Relaxed structures from a DFT study of Br on N's site in Si3N4 (P63/m)

They can include metastable forms and reference structures, such as a clean host or a free molecule. Learned potentials proposed many of the starting structures, and made any amorphous part.

A periodic cell (BrN47Si36, charge +2), relaxed in r2SCAN:
84
Lattice="3.8028 -6.5866 5.8122 -7.6055 0 5.8122 -3.8028 -6.5866 -5.8122" pbc="T T T"
N -2.792 -8.784 -2.166
N -6.25 -6.417 -2.163
N -2.411 -4.542 -2.217
N -1.032 -11.149 -0.764
Si -3.659 -9.286 -0.756
N -1.538 -6.716 -0.768
Si -1.603 -4.974 -0.751
N -5.217 -8.574 -0.736
N -8.995 -6.815 -0.736
Si -6.216 -5.466 -0.723
N -4.823 -4.43 -0.738
N -1.375 -1.963 -0.737
Si -0.245 -11.078 0.723
N -7.614 -8.785 0.74
Br -0.007 -8.786 0.735
N -2.923 -8.732 0.72
Si -6.028 -8.121 0.727
Si -8.981 -7.743 0.728
Si -1.871 -7.432 0.723
N -6.183 -6.4 0.73
N -2.439 -4.599 0.722
Si -4.036 -3.911 0.72
N -3.813 -2.202 0.701
Si -2.22 -1.542 0.72
Si -2.507 -12.079 2.202
Si -5.428 -11.664 2.174
N -1.031 -11.15 2.212
N -3.834 -10.992 2.173
Si -3.649 -9.288 2.199
N -5.211 -8.567 2.198
N -9.003 -6.813 2.199
N -1.54 -6.718 2.213
Si -6.212 -5.454 2.174
Si 1.377 -5.381 2.2
Si -9.158 -5.099 2.2
Si -1.609 -4.976 2.203
N -7.59 -4.408 2.173
N -4.829 -4.418 2.173
N -0.005 -4.368 2.173
Si -7.316 -2.716 2.202
Si 0.209 -2.652 2.174
N -1.381 -1.975 2.174
N -6.222 -11.194 3.646
Si -7.808 -10.51 3.642
Si -0.223 -10.509 3.625
N -2.737 -8.824 3.595
N -0.009 -8.788 3.597
Si -6.024 -8.092 3.639
Si 1.589 -8.113 3.626
Si -9.01 -7.755 3.64
Si -1.391 -7.739 3.626
N -6.221 -6.376 3.645
N 1.319 -6.403 3.595
N -2.44 -4.566 3.649
Si -4.03 -3.895 3.624
N -6.545 -2.201 3.649
N -3.812 -2.2 3.595
Si -2.232 -1.543 3.624
Si -5.17 -1.16 3.624
N -7.615 -8.786 3.697
N -5.055 -8.492 5.043
Si -5.353 -11.697 5.055
N -3.786 -10.998 5.087
Si -3.515 -9.309 5.06
N -1.434 -6.794 5.074
Si 1.291 -5.488 5.062
Si -6.221 -5.373 5.055
Si -1.635 -5.069 5.09
N -7.608 -4.365 5.088
N -4.824 -4.381 5.076
N -0.035 -4.405 5.089
Si -7.384 -2.648 5.09
N -6.2 -11.334 6.532
N -2.773 -8.772 6.534
Si -5.506 -7.846 6.535
Si -1.376 -7.736 6.532
N 1.376 -6.401 6.535
N -6.11 -6.287 6.532
N -2.459 -4.629 6.544
Si -4.028 -3.904 6.541
N -6.59 -2.154 6.543
N -5.057 -8.49 8.026
N -1.421 -6.794 7.986
N -4.822 -4.39 8.012

A periodic cell (BrN47Si36), relaxed in r2SCAN:
84
Lattice="3.8028 -6.5866 5.8122 -7.6055 0 5.8122 -3.8028 -6.5866 -5.8122" pbc="T T T"
N -2.806 -8.739 -2.173
N -6.3 -6.402 -2.162
N -2.385 -4.542 -2.221
Si -3.658 -9.245 -0.751
N -1.496 -6.716 -0.758
Si -1.598 -4.979 -0.758
N -4.791 -4.438 -0.757
N -0.998 -11.237 -0.732
N -5.23 -8.55 -0.741
N -8.974 -6.783 -0.733
Si -6.204 -5.44 -0.735
N -1.386 -1.942 -0.736
Si -0.133 -12.111 0.727
Br -0.053 -8.999 0.732
N -7.626 -8.766 0.737
N -2.932 -8.676 0.717
Si -6.042 -8.098 0.726
Si -9.004 -7.713 0.731
Si -1.714 -7.508 0.721
N -6.184 -6.374 0.727
N -2.422 -4.574 0.716
Si -4.02 -3.898 0.698
N -3.81 -2.189 0.703
Si -2.224 -1.489 0.717
Si -2.494 -12.03 2.2
Si -5.422 -11.635 2.189
N -0.991 -11.23 2.178
N -3.834 -10.951 2.179
Si -3.645 -9.25 2.19
N -5.22 -8.546 2.193
N -8.966 -6.785 2.202
N -1.509 -6.716 2.2
Si -6.202 -5.43 2.174
Si 1.367 -5.379 2.204
Si -9.132 -5.049 2.169
Si -1.607 -4.981 2.192
N -7.556 -4.368 2.19
N -4.804 -4.415 2.164
N -0.011 -4.348 2.18
Si -7.332 -2.666 2.196
Si 0.199 -2.63 2.171
N -1.398 -1.955 2.171
Si -0.221 -10.552 3.548
N -2.763 -8.769 3.599
N -0.019 -8.801 3.601
Si -6.038 -8.092 3.641
Si 1.567 -8.1 3.627
Si -8.995 -7.739 3.634
Si -1.379 -7.728 3.624
N -6.214 -6.364 3.641
N 1.263 -6.397 3.597
N -2.44 -4.565 3.643
Si -4.027 -3.889 3.624
N -3.825 -2.19 3.599
Si -2.249 -1.515 3.62
Si -5.175 -1.13 3.634
N -6.198 -11.17 3.66
Si -7.821 -10.553 3.719
N -7.622 -8.796 3.686
N -6.561 -2.163 3.652
Si -5.33 -11.641 5.092
N -3.754 -10.957 5.079
Si -3.529 -9.261 5.07
N -5.08 -8.469 5.06
N -1.445 -6.775 5.071
Si -6.226 -5.37 5.063
Si 1.298 -5.445 5.062
Si -1.628 -5.048 5.092
N -4.818 -4.384 5.08
N -0.041 -4.363 5.076
N -7.607 -4.349 5.082
Si -7.393 -2.629 5.094
N -6.132 -11.223 6.537
N -2.757 -8.751 6.536
Si -5.697 -7.909 6.538
Si -1.363 -7.711 6.534
N 1.206 -6.38 6.535
N -6.156 -6.288 6.533
N -2.455 -4.602 6.548
N -6.557 -2.207 6.544
Si -4.037 -3.889 6.561
N -5.079 -8.462 8.017
N -1.437 -6.772 7.992
N -4.813 -4.406 8.031

A periodic cell (BrN47Si36, charge +1, atomic moments summing to 0.5 μB), relaxed in r2SCAN:
84
Lattice="3.8028 -6.5866 5.8122 -7.6055 0 5.8122 -3.8028 -6.5866 -5.8122" pbc="T T T"
N -2.798 -8.757 -2.166
N -6.296 -6.405 -2.155
N -2.384 -4.541 -2.215
N -0.999 -11.233 -0.751
N -1.504 -6.715 -0.757
N -4.801 -4.436 -0.755
Si -3.657 -9.252 -0.747
N -5.226 -8.556 -0.739
N -8.995 -6.796 -0.732
Si -6.21 -5.446 -0.723
Si -1.595 -4.979 -0.749
N -1.376 -1.933 -0.737
Si -0.225 -11.841 0.723
Br -0.041 -8.927 0.731
N -7.619 -8.775 0.738
N -2.929 -8.689 0.72
Si -6.035 -8.104 0.728
Si -8.986 -7.728 0.73
Si -1.738 -7.496 0.724
N -6.19 -6.383 0.731
N -2.423 -4.568 0.719
Si -4.025 -3.9 0.704
N -3.812 -2.187 0.703
Si -2.224 -1.52 0.718
Si -2.51 -12.047 2.215
Si -5.422 -11.643 2.181
N -0.992 -11.231 2.198
N -3.832 -10.96 2.176
Si -3.645 -9.254 2.192
N -5.218 -8.553 2.196
N -8.993 -6.795 2.199
N -1.514 -6.716 2.205
Si -6.205 -5.434 2.174
Si 1.365 -5.379 2.195
Si -9.136 -5.068 2.185
Si -1.608 -4.982 2.194
N -7.569 -4.378 2.177
N -4.812 -4.413 2.165
N -0.011 -4.349 2.177
Si -7.332 -2.677 2.194
Si 0.203 -2.635 2.176
N -1.385 -1.943 2.175
Si -0.208 -10.536 3.579
N -2.754 -8.787 3.6
N -0.015 -8.797 3.602
Si -6.032 -8.09 3.641
Si 1.575 -8.104 3.621
Si -9.001 -7.742 3.64
Si -1.382 -7.73 3.624
N -6.22 -6.366 3.64
N 1.274 -6.399 3.59
N -2.439 -4.563 3.643
Si -4.029 -3.892 3.624
N -6.559 -2.171 3.645
N -3.82 -2.194 3.598
Si -2.245 -1.522 3.625
Si -5.172 -1.141 3.628
N -6.201 -11.18 3.653
Si -7.806 -10.535 3.687
N -7.621 -8.791 3.685
Si 1.284 -5.46 5.046
Si -5.334 -11.662 5.076
N -3.768 -10.967 5.089
Si -3.53 -9.27 5.069
N -5.078 -8.476 5.057
N -1.428 -6.779 5.075
Si -6.226 -5.37 5.059
Si -1.631 -5.053 5.089
N -4.822 -4.381 5.081
N -0.038 -4.374 5.083
N -7.605 -4.348 5.084
Si -7.39 -2.632 5.088
N -6.169 -11.284 6.536
N -2.76 -8.76 6.535
Si -5.669 -7.895 6.535
Si -1.374 -7.72 6.533
N 1.333 -6.38 6.535
N -6.147 -6.285 6.53
N -2.454 -4.612 6.546
N -6.584 -2.159 6.544
Si -4.032 -3.897 6.555
N -5.077 -8.471 8.014
N -1.417 -6.777 7.987
N -4.819 -4.399 8.027

A periodic cell (BrN47Si36, charge +2), relaxed in r2SCAN:
84
Lattice="3.8028 -6.5866 5.8122 -7.6055 0 5.8122 -3.8028 -6.5866 -5.8122" pbc="T T T"
N -2.766 -8.758 -2.179
N -6.164 -6.396 -2.169
N -2.426 -4.594 -2.14
N -1.179 -10.891 -0.762
Si -3.59 -9.306 -0.768
N -8.897 -6.85 -0.774
N -5.121 -8.539 -0.713
N -1.459 -6.736 -0.735
Si -6.148 -5.448 -0.719
Si -1.592 -5.002 -0.673
N -4.781 -4.41 -0.723
N -1.363 -1.973 -0.734
Si -1.054 -10.012 0.727
N -2.611 -8.932 0.735
N -7.558 -8.799 0.732
N -0.063 -8.652 0.732
Si -5.981 -8.113 0.727
Si -8.917 -7.758 0.723
Si -1.376 -7.553 0.745
N -6.156 -6.39 0.729
Si -3.996 -3.896 0.734
N -3.788 -2.191 0.711
Si -2.195 -1.524 0.722
N -2.407 -4.569 0.763
Si -2.476 -12.058 2.198
N -3.853 -11.013 2.183
N -1.182 -10.887 2.216
Si -3.601 -9.312 2.226
N -5.135 -8.548 2.174
N -8.906 -6.838 2.222
N -1.47 -6.73 2.215
Si -6.153 -5.449 2.178
Si 1.394 -5.424 2.177
Si -1.578 -4.999 2.214
N -7.545 -4.392 2.181
N -4.79 -4.41 2.18
N 0.025 -4.371 2.185
Si -7.384 -2.659 2.176
Si 0.243 -2.656 2.165
N -1.345 -1.966 2.171
Si -9.013 -5.154 2.432
N -6.251 -11.25 3.579
Si -7.832 -10.495 3.639
Si -0.227 -10.469 3.621
N -2.791 -8.758 3.642
N -0.008 -8.766 3.607
Si -5.988 -8.11 3.638
Si 1.595 -8.119 3.627
Si -1.392 -7.73 3.638
N -6.172 -6.387 3.637
N 1.419 -6.395 3.615
Si -4.001 -3.916 3.638
N -6.577 -2.169 3.622
N -3.759 -2.216 3.613
Si -2.174 -1.535 3.63
Si -5.144 -1.209 3.59
N -7.575 -8.794 3.673
Si -8.96 -7.772 3.669
N -2.418 -4.588 3.651
Si -5.208 -11.759 4.822
N -3.744 -10.983 5.077
Si -3.583 -9.251 5.098
N -5.193 -8.608 5.101
N -1.408 -6.798 5.084
Si 1.325 -5.469 5.062
Si -6.212 -5.426 5.085
Si -1.618 -5.085 5.081
N -7.593 -4.378 5.084
N -4.828 -4.396 5.082
N -0.033 -4.413 5.096
Si -7.373 -2.655 5.083
Br -6.595 -11.498 6.533
N -2.775 -8.767 6.538
Si -6.02 -8.102 6.54
Si -1.366 -7.755 6.523
N -6.195 -6.378 6.537
N 1.417 -6.382 6.536
N -2.459 -4.645 6.511
Si -4.019 -3.916 6.534
N -6.553 -2.137 6.53
Si -1.636 -5.109 7.924
N -5.196 -8.605 7.979
N -1.388 -6.816 7.974
N -4.817 -4.402 7.991

A periodic cell (BrN47Si36), relaxed in r2SCAN:
84
Lattice="3.8028 -6.5866 5.8122 -7.6055 0 5.8122 -3.8028 -6.5866 -5.8122" pbc="T T T"
Br -3.645 -6.086 -5.097
N -2.422 -4.636 -2.306
N -2.781 -8.703 -2.205
N -6.17 -6.384 -2.189
N -1.267 -10.819 -0.801
Si -1.583 -5.058 -0.798
Si -3.577 -9.237 -0.75
N -5.153 -8.529 -0.738
N -8.812 -6.803 -0.712
N -1.377 -6.786 -0.743
Si -6.156 -5.432 -0.731
N -4.753 -4.42 -0.739
N -1.361 -1.966 -0.715
Si -0.609 -10.425 0.725
N -7.542 -8.823 0.726
N -2.764 -8.759 0.724
N 0.016 -8.827 0.727
Si -5.977 -8.101 0.722
Si -8.885 -7.768 0.725
Si -1.37 -7.716 0.716
N -6.135 -6.376 0.724
N -2.393 -4.613 0.689
Si -3.975 -3.911 0.715
N -3.799 -2.194 0.722
Si -2.227 -1.5 0.723
Si -9.059 -5.067 2.036
Si -2.551 -12.007 2.21
N -3.886 -10.944 2.215
Si -3.586 -9.246 2.194
N -5.162 -8.543 2.181
N -8.818 -6.804 2.168
N -1.372 -6.783 2.169
Si -6.157 -5.438 2.182
Si 1.394 -5.435 2.179
Si -1.572 -5.055 2.16
N -7.492 -4.356 2.221
N -4.769 -4.412 2.168
N 0.022 -4.382 2.179
Si 0.235 -2.663 2.166
Si -7.342 -2.645 2.197
N -1.363 -1.969 2.154
Si -5.45 -11.656 2.257
N -1.255 -10.818 2.255
Si -0.205 -10.482 3.604
N -7.579 -8.79 3.646
N 0.017 -8.77 3.627
N -2.79 -8.695 3.635
Si -5.99 -8.113 3.638
Si 1.609 -8.111 3.639
Si -8.944 -7.732 3.613
Si -1.365 -7.723 3.634
N -6.141 -6.389 3.639
N 1.402 -6.386 3.634
N -2.424 -4.633 3.623
Si -3.995 -3.914 3.628
N -3.77 -2.206 3.62
Si -2.186 -1.519 3.62
Si -7.832 -10.492 3.661
N -6.559 -2.129 3.658
Si -5.128 -1.143 3.653
N -6.258 -11.241 3.773
N -3.692 -10.942 5.055
Si -3.549 -9.231 5.092
N -5.168 -8.596 5.099
N -1.39 -6.777 5.086
Si -6.211 -5.438 5.081
Si 1.249 -5.424 5.063
Si -1.631 -5.065 5.104
N -7.591 -4.388 5.067
N -4.811 -4.412 5.084
N -0.073 -4.35 5.078
Si -7.367 -2.673 5.091
Si -5.265 -11.656 5.235
N -2.766 -8.714 6.549
Si -5.99 -8.13 6.544
N -6.194 -6.401 6.539
N 1.215 -6.357 6.541
Si -4.008 -3.93 6.546
N -6.51 -2.211 6.535
Si -1.353 -7.713 6.551
N -2.455 -4.664 6.577
N -5.158 -8.575 7.998
N -1.39 -6.781 8.021
N -4.804 -4.425 8.004

A periodic cell (BrN47Si36, charge -2), relaxed in r2SCAN:
84
Lattice="3.8028 -6.5866 5.8122 -7.6055 0 5.8122 -3.8028 -6.5866 -5.8122" pbc="T T T"
Br -3.655 -6.394 -5.204
N -2.447 -4.642 -2.255
N -2.779 -8.713 -2.206
N -6.15 -6.393 -2.198
N -8.767 -6.879 -0.781
N -1.416 -6.777 -0.752
Si -1.614 -5.06 -0.807
N -1.095 -10.816 -0.657
Si -3.57 -9.224 -0.741
N -5.167 -8.542 -0.734
Si -6.154 -5.428 -0.746
N -4.765 -4.409 -0.715
N -1.382 -2.012 -0.718
N -7.557 -8.81 0.738
N -2.808 -8.704 0.726
N -0.005 -8.704 0.741
Si -5.996 -8.092 0.728
Si -8.934 -7.753 0.716
Si -1.39 -7.706 0.707
N -6.166 -6.367 0.718
N -2.405 -4.614 0.716
Si -3.994 -3.918 0.737
N -3.804 -2.196 0.728
Si -2.221 -1.502 0.727
Si -0.143 -10.459 0.899
Si -9.352 -4.946 1.803
N -8.891 -6.755 2.14
N -7.647 -4.332 2.129
Si -2.485 -11.981 2.201
N -3.864 -10.95 2.193
Si -3.586 -9.245 2.184
N -5.168 -8.532 2.187
N -1.403 -6.771 2.174
Si -6.294 -5.403 2.166
Si 1.422 -5.418 2.213
Si -1.572 -5.056 2.172
N -4.832 -4.42 2.181
N 0.023 -4.398 2.204
Si 0.246 -2.689 2.163
Si -7.394 -2.647 2.177
N -1.367 -2.012 2.158
Si -5.432 -11.659 2.255
N -1.201 -10.834 2.263
Si -0.192 -10.486 3.623
N -7.585 -8.763 3.636
N 0.009 -8.752 3.646
N -2.798 -8.692 3.632
Si -6.006 -8.088 3.639
Si -8.958 -7.691 3.582
Si -1.374 -7.717 3.626
N -6.189 -6.361 3.634
N -2.416 -4.632 3.637
Si -4.003 -3.944 3.628
N -6.571 -2.17 3.639
N -3.764 -2.243 3.579
Si -2.189 -1.532 3.614
Si -5.131 -1.195 3.615
Si -7.788 -10.483 3.73
Si 1.602 -8.086 3.653
N 1.44 -6.351 3.681
N -6.217 -11.245 3.76
N -3.686 -10.954 4.992
Si -3.569 -9.248 5.081
N -5.171 -8.555 5.104
N -1.402 -6.774 5.083
Si -6.22 -5.419 5.088
Si 1.379 -5.366 5.128
Si -1.588 -5.055 5.109
N -7.612 -4.403 5.056
N -4.798 -4.423 5.095
N -0.014 -4.346 5.086
Si -7.374 -2.702 5.086
Si -5.236 -11.747 5.235
N -2.779 -8.719 6.536
Si -1.364 -7.719 6.537
N -6.458 -2.358 6.527
Si -6.017 -8.077 6.554
N 1.21 -6.361 6.558
N -6.165 -6.347 6.554
N -2.436 -4.646 6.573
Si -4.006 -3.917 6.571
N -5.157 -8.483 8.005
N -1.406 -6.796 8.006
N -4.776 -4.415 8.052

A periodic cell (BrN47Si36, charge -4), relaxed in r2SCAN:
84
Lattice="3.8028 -6.5866 5.8122 -7.6055 0 5.8122 -3.8028 -6.5866 -5.8122" pbc="T T T"
Br -3.665 -6.37 -5.103
N -2.788 -8.718 -2.193
N -6.18 -6.372 -2.206
N -2.436 -4.676 -2.148
N -8.831 -6.809 -0.76
Si -6.25 -5.392 -0.753
N -1.183 -10.836 -0.744
Si -3.572 -9.248 -0.735
N -5.167 -8.527 -0.737
N -1.387 -6.809 -0.715
Si -1.601 -5.095 -0.75
N -4.81 -4.405 -0.741
N -1.371 -2.005 -0.72
Si 0.163 -10.517 0.737
N -7.565 -8.786 0.722
N -2.807 -8.713 0.725
Si -6.003 -8.074 0.723
Si -1.358 -7.756 0.728
Si -8.951 -7.694 0.729
N -6.178 -6.349 0.716
N -2.417 -4.64 0.739
Si -4.005 -3.936 0.702
N -3.793 -2.216 0.711
Si -2.22 -1.497 0.719
N 0.038 -8.696 0.753
Si -9.298 -4.989 1.933
Si -2.446 -11.956 2.172
Si -5.428 -11.68 2.197
N -3.86 -10.957 2.157
N -1.166 -10.842 2.203
Si -3.581 -9.262 2.178
N -5.161 -8.519 2.18
N -8.843 -6.809 2.22
N -1.406 -6.789 2.183
Si -6.276 -5.399 2.175
Si 1.42 -5.405 2.207
Si -1.583 -5.075 2.183
N -4.817 -4.414 2.168
N 0.005 -4.4 2.211
N -7.593 -4.325 2.227
Si 0.243 -2.686 2.172
Si -7.37 -2.647 2.192
N -1.378 -2.012 2.162
N -6.249 -11.292 3.61
Si -0.18 -10.523 3.561
N 0.025 -8.776 3.641
N -2.789 -8.709 3.624
Si -5.996 -8.088 3.642
Si 1.607 -8.098 3.64
Si -8.932 -7.743 3.627
Si -1.358 -7.749 3.623
N -6.17 -6.359 3.635
N -2.439 -4.641 3.628
Si -4.009 -3.915 3.615
N -3.772 -2.214 3.589
Si -2.197 -1.505 3.616
Si -5.139 -1.139 3.647
Si -7.773 -10.521 3.734
N -7.557 -8.795 3.667
N 1.406 -6.37 3.654
N -6.561 -2.154 3.655
N -3.782 -10.916 5.028
Si -3.573 -9.238 5.081
N -5.125 -8.465 5.097
N -1.408 -6.796 5.074
Si -6.211 -5.413 5.086
Si 1.354 -5.371 5.096
Si -1.616 -5.075 5.088
N -7.609 -4.406 5.096
N -4.807 -4.398 5.076
N -0.059 -4.363 5.076
Si -7.365 -2.699 5.096
Si -5.483 -11.58 5.328
N -2.763 -8.735 6.54
Si -5.997 -8.061 6.549
Si -1.349 -7.74 6.534
N 1.2 -6.37 6.536
N -2.459 -4.66 6.528
N -6.46 -2.354 6.54
N -6.15 -6.329 6.551
Si -4.016 -3.895 6.561
N -5.122 -8.463 8.003
N -1.389 -6.814 7.981
N -4.801 -4.39 8.022

A periodic cell (BrN47Si36, charge -3, atomic moments summing to 0.5 μB), relaxed in r2SCAN:
84
Lattice="3.8028 -6.5866 5.8122 -7.6055 0 5.8122 -3.8028 -6.5866 -5.8122" pbc="T T T"
Br -3.658 -6.368 -5.262
N -2.783 -8.719 -2.194
N -6.158 -6.381 -2.199
N -2.439 -4.651 -2.179
N -8.77 -6.839 -0.771
Si -1.604 -5.076 -0.765
N -1.142 -10.818 -0.7
Si -3.569 -9.237 -0.732
N -5.165 -8.535 -0.732
N -1.398 -6.794 -0.727
Si -6.204 -5.412 -0.744
N -4.791 -4.405 -0.722
N -1.38 -2.019 -0.717
N -7.56 -8.797 0.735
N -2.806 -8.709 0.732
Si -5.998 -8.084 0.729
Si -8.942 -7.724 0.721
Si -1.371 -7.734 0.723
N -6.17 -6.359 0.723
N -2.412 -4.627 0.737
Si -3.999 -3.925 0.725
N -3.796 -2.204 0.725
Si -2.216 -1.5 0.725
Si -0.009 -10.5 0.827
N 0.019 -8.705 0.755
Si -9.323 -4.967 1.894
Si -2.46 -11.97 2.188
Si -5.425 -11.667 2.23
N -3.854 -10.953 2.18
N -1.162 -10.856 2.226
Si -3.584 -9.251 2.185
N -5.165 -8.528 2.188
N -8.889 -6.783 2.182
N -1.4 -6.781 2.184
Si -6.283 -5.4 2.174
Si 1.421 -5.415 2.212
Si -1.577 -5.068 2.183
N -4.826 -4.414 2.18
N 0.015 -4.401 2.212
N -7.619 -4.326 2.181
Si 0.248 -2.689 2.171
Si -7.378 -2.645 2.189
N -1.363 -2.002 2.162
Si -0.186 -10.506 3.603
N 0.016 -8.765 3.648
N -2.789 -8.703 3.63
Si -6.001 -8.088 3.644
Si 1.604 -8.096 3.65
Si -8.948 -7.716 3.609
Si -1.364 -7.733 3.63
N -6.18 -6.36 3.636
N -2.425 -4.636 3.637
Si -4.003 -3.929 3.626
N -3.761 -2.229 3.586
Si -2.187 -1.516 3.618
Si -5.126 -1.166 3.635
N -6.234 -11.262 3.683
Si -7.786 -10.499 3.725
N -7.573 -8.776 3.651
N 1.428 -6.362 3.671
N -6.562 -2.159 3.653
N -3.728 -10.932 5.008
Si -3.569 -9.242 5.084
N -5.148 -8.51 5.102
N -1.403 -6.785 5.084
Si -6.213 -5.418 5.09
Si 1.369 -5.368 5.115
Si -1.6 -5.065 5.103
N -7.606 -4.406 5.084
N -4.801 -4.411 5.089
N -0.034 -4.355 5.084
Si -7.368 -2.702 5.095
Si -5.347 -11.668 5.278
N -2.768 -8.727 6.542
Si -1.355 -7.729 6.54
N -6.456 -2.358 6.538
Si -6.007 -8.073 6.554
N 1.215 -6.365 6.551
N -6.158 -6.341 6.555
N -2.443 -4.65 6.555
Si -4.009 -3.905 6.567
N -5.139 -8.478 8.007
N -1.394 -6.804 7.997
N -4.79 -4.403 8.036

A periodic cell (BrN47Si36, charge -1, atomic moments summing to 0.5 μB), relaxed in r2SCAN:
84
Lattice="3.8028 -6.5866 5.8122 -7.6055 0 5.8122 -3.8028 -6.5866 -5.8122" pbc="T T T"
Br -3.647 -6.305 -5.1
N -2.425 -4.64 -2.326
N -2.783 -8.714 -2.204
N -6.16 -6.372 -2.202
N -1.417 -6.772 -0.755
Si -1.598 -5.053 -0.818
N -4.765 -4.407 -0.753
N -1.193 -10.825 -0.747
Si -3.581 -9.23 -0.743
N -5.165 -8.531 -0.742
N -8.804 -6.825 -0.725
Si -6.173 -5.422 -0.741
N -1.375 -1.994 -0.721
Si -0.317 -10.432 0.73
N -7.546 -8.82 0.726
N -2.81 -8.711 0.725
N -0.027 -8.708 0.73
Si -5.985 -8.097 0.723
Si -8.91 -7.777 0.725
Si -1.408 -7.688 0.717
N -6.139 -6.37 0.719
N -2.4 -4.606 0.684
Si -3.985 -3.906 0.707
N -3.803 -2.189 0.72
Si -2.223 -1.497 0.721
Si -9.117 -5.089 1.97
Si -2.492 -11.98 2.186
N -3.862 -10.945 2.215
N -1.192 -10.82 2.206
Si -3.587 -9.242 2.19
N -5.17 -8.543 2.186
N -8.813 -6.82 2.176
N -1.419 -6.763 2.18
Si -6.187 -5.427 2.177
Si 1.406 -5.423 2.192
Si -1.581 -5.044 2.165
N -7.537 -4.36 2.2
N -4.78 -4.412 2.166
N 0.018 -4.391 2.19
Si -7.37 -2.651 2.189
Si 0.237 -2.679 2.165
N -1.373 -1.996 2.157
Si -5.43 -11.656 2.268
Si -0.201 -10.48 3.579
N 0.01 -8.758 3.632
N -2.794 -8.707 3.641
Si -5.998 -8.106 3.642
Si 1.603 -8.099 3.64
Si -8.945 -7.739 3.618
Si -1.377 -7.718 3.632
N -6.151 -6.379 3.638
N -2.419 -4.614 3.633
Si -3.995 -3.913 3.627
N -3.775 -2.206 3.605
Si -2.192 -1.513 3.614
Si -5.139 -1.153 3.647
Si -7.809 -10.501 3.692
N -7.577 -8.793 3.654
N 1.416 -6.369 3.651
N -6.57 -2.144 3.651
N -6.238 -11.254 3.783
N -3.728 -10.951 5.068
Si -3.571 -9.241 5.095
N -5.174 -8.567 5.106
N -1.409 -6.775 5.087
Si -6.208 -5.426 5.083
Si 1.31 -5.395 5.09
Si -1.613 -5.057 5.109
N -7.602 -4.397 5.052
N -4.8 -4.413 5.085
N -0.048 -4.348 5.085
Si -7.371 -2.689 5.09
Si -5.307 -11.686 5.291
N -2.773 -8.721 6.548
Si -6.022 -8.096 6.546
Si -1.362 -7.713 6.549
N -6.172 -6.364 6.545
N 1.205 -6.359 6.542
N -6.474 -2.312 6.533
N -2.438 -4.651 6.585
Si -4.002 -3.926 6.558
N -5.168 -8.548 7.994
N -1.403 -6.786 8.019
N -4.788 -4.421 8.025

A periodic cell (BrN47Si36, charge +1, atomic moments summing to 0.5 μB), relaxed in r2SCAN:
84
Lattice="3.8028 -6.5866 5.8122 -7.6055 0 5.8122 -3.8028 -6.5866 -5.8122" pbc="T T T"
N -2.44 -4.623 -2.258
N -2.76 -8.725 -2.202
N -6.157 -6.396 -2.179
N -1.264 -10.831 -0.796
Si -3.566 -9.288 -0.778
N -1.424 -6.749 -0.751
Si -1.59 -5.016 -0.767
N -5.105 -8.525 -0.72
N -8.804 -6.851 -0.742
Si -6.163 -5.444 -0.726
N -4.775 -4.413 -0.735
N -1.348 -1.958 -0.726
Br 0.392 -12.36 0.743
Si -1.027 -10.066 0.727
N -2.604 -8.92 0.728
N -7.522 -8.833 0.729
N -0.027 -8.71 0.73
Si -5.963 -8.108 0.725
Si -8.873 -7.787 0.721
Si -1.345 -7.583 0.727
N -6.143 -6.386 0.726
N -2.398 -4.584 0.711
Si -3.992 -3.906 0.72
N -3.788 -2.193 0.716
Si -2.204 -1.515 0.722
Si -2.526 -12.037 2.213
Si -5.453 -11.691 2.212
N -3.883 -10.987 2.199
Si -3.58 -9.299 2.228
N -5.121 -8.537 2.174
N -8.803 -6.843 2.187
N -1.435 -6.743 2.197
Si -6.174 -5.447 2.18
Si 1.397 -5.428 2.177
Si -9.096 -5.136 2.163
Si -1.577 -5.011 2.183
N -7.546 -4.383 2.203
N -4.791 -4.412 2.173
N 0.027 -4.374 2.184
Si -7.366 -2.663 2.189
Si 0.255 -2.659 2.157
N -1.336 -1.96 2.158
N -1.271 -10.819 2.254
Si -0.228 -10.476 3.601
N 0.004 -8.766 3.614
Si -5.976 -8.112 3.637
Si 1.604 -8.116 3.631
Si -8.929 -7.752 3.633
Si -1.379 -7.725 3.641
N -6.152 -6.391 3.64
N 1.406 -6.393 3.622
N -2.422 -4.613 3.639
Si -4 -3.921 3.632
N -6.556 -2.155 3.636
N -3.744 -2.222 3.614
Si -2.161 -1.53 3.626
Si -5.115 -1.185 3.624
N -6.266 -11.27 3.708
Si -7.832 -10.501 3.666
N -7.561 -8.801 3.666
N -2.79 -8.726 3.65
Si -5.287 -11.734 5.094
N -3.736 -10.973 5.058
Si -3.569 -9.254 5.101
N -5.179 -8.605 5.104
N -1.393 -6.791 5.091
Si -6.212 -5.431 5.08
Si 1.277 -5.45 5.055
Si -1.634 -5.082 5.101
N -7.591 -4.379 5.068
N -4.816 -4.409 5.085
N -0.063 -4.388 5.092
Si -7.357 -2.664 5.085
N -2.77 -8.751 6.547
Si -6 -8.115 6.542
Si -1.362 -7.742 6.541
N -6.201 -6.388 6.537
N 1.341 -6.367 6.538
Si -4.008 -3.938 6.545
N -6.508 -2.194 6.528
N -2.459 -4.678 6.561
N -5.176 -8.589 7.988
N -1.377 -6.809 8.001
N -4.806 -4.417 8.005
